Relaxed structures: Ba2As

One point defect at a time was put into Ba2As: As vacancy; Ba-on-As antisite; Ba vacancy. The perfect cell has 24 atoms. Its lattice was held, and the atoms relaxed.

Ba2As (Fm-3m), relaxed in PBEsol (GPAW):
{"group": "Fm-3m", "cell": {"a": 7.757}, "sites": [["As", "4a", 0, 0, 0], ["Ba", "8c", 0.25, 0.25, 0.25]]}

Ba2As (Fm-3m), relaxed in LDA (our DFT code):
{"group": "Fm-3m", "cell": {"a": 7.623}, "sites": [["As", "4a", 0, 0, 0], ["Ba", "8c", 0.25, 0.25, 0.25]]}

A neutral As vacancy in Ba2As (Fm-3m), 24-atom cell, relaxed in r2SCAN (our DFT code):
{"group": "Fm-3m", "cell": {"a": 15.696}, "sites": [["As", "4b", 0, 0, 0.5], ["As", "24d", 0, 0.25, 0.25], ["Ba", "32f", 0.1244, 0.1244, 0.3756], ["Ba", "32f", 0.1285, 0.1285, 0.1285]]}

A neutral As vacancy in Ba2As (Fm-3m), 24-atom cell, relaxed in PBEsol (GPAW):
{"group": "Fm-3m", "cell": {"a": 15.515}, "sites": [["As", "4b", 0, 0, 0.5], ["As", "24d", 0, 0.25, 0.25], ["Ba", "32f", 0.1244, 0.1244, 0.3756], ["Ba", "32f", 0.1281, 0.1281, 0.1281]]}

A neutral As vacancy in Ba2As (Fm-3m), 24-atom cell, relaxed in LDA (our DFT code):
{"group": "Fm-3m", "cell": {"a": 15.246}, "sites": [["As", "4b", 0, 0, 0.5], ["As", "24d", 0, 0.25, 0.25], ["Ba", "32f", 0.1246, 0.1246, 0.3754], ["Ba", "32f", 0.1278, 0.1278, 0.1278]]}

A neutral Ba-on-As antisite in Ba2As (Fm-3m), 24-atom cell, relaxed in r2SCAN (our DFT code):
{"group": "Fm-3m", "cell": {"a": 15.696}, "sites": [["As", "4b", 0, 0, 0.5], ["As", "24d", 0, 0.25, 0.25], ["Ba", "4a", 0, 0, 0], ["Ba", "32f", 0.125, 0.125, 0.375], ["Ba", "32f", 0.1373, 0.1373, 0.1373]]}

A neutral Ba-on-As antisite in Ba2As (Fm-3m), 24-atom cell, relaxed in PBEsol (GPAW):
{"group": "Fm-3m", "cell": {"a": 15.515}, "sites": [["As", "4b", 0, 0, 0.5], ["As", "24d", 0, 0.25, 0.25], ["Ba", "4a", 0, 0, 0], ["Ba", "32f", 0.1249, 0.1249, 0.3751], ["Ba", "32f", 0.1371, 0.1371, 0.1371]]}

A neutral Ba-on-As antisite in Ba2As (Fm-3m), 24-atom cell, relaxed in LDA (our DFT code):
{"group": "Fm-3m", "cell": {"a": 15.246}, "sites": [["As", "4b", 0, 0, 0.5], ["As", "24d", 0, 0.25, 0.25], ["Ba", "4a", 0, 0, 0], ["Ba", "32f", 0.1255, 0.1255, 0.3745], ["Ba", "32f", 0.137, 0.137, 0.137]]}

A neutral Ba vacancy in Ba2As (Fm-3m), 24-atom cell, relaxed in r2SCAN (our DFT code):
{"group": "F-43m", "cell": {"a": 15.696}, "sites": [["As", "16e", 0.1224, 0.1224, 0.6224], ["As", "16e", 0.1315, 0.1315, 0.1315], ["Ba", "4b", 0, 0, 0.5], ["Ba", "4c", 0.25, 0.25, 0.25], ["Ba", "4d", 0.25, 0.25, 0.75], ["Ba", "24f", 0, 0, 0.2243], ["Ba", "24g", 0.0067, 0.25, 0.75]]}

A neutral Ba vacancy in Ba2As (Fm-3m), 24-atom cell, relaxed in PBEsol (GPAW):
{"group": "F-43m", "cell": {"a": 15.515}, "sites": [["As", "16e", 0.1233, 0.1233, 0.6233], ["As", "16e", 0.1303, 0.1303, 0.1303], ["Ba", "4b", 0, 0, 0.5], ["Ba", "4c", 0.25, 0.25, 0.25], ["Ba", "4d", 0.25, 0.25, 0.75], ["Ba", "24f", 0, 0, 0.2268], ["Ba", "24g", 0.0042, 0.25, 0.75]]}

A neutral Ba vacancy in Ba2As (Fm-3m), 24-atom cell, relaxed in LDA (our DFT code):
{"group": "F-43m", "cell": {"a": 15.246}, "sites": [["As", "16e", 0.1233, 0.1233, 0.6233], ["As", "16e", 0.1299, 0.1299, 0.1299], ["Ba", "4b", 0, 0, 0.5], ["Ba", "4c", 0.25, 0.25, 0.25], ["Ba", "4d", 0.25, 0.25, 0.75], ["Ba", "24f", 0, 0, 0.2285], ["Ba", "24g", 0.0041, 0.25, 0.75]]}
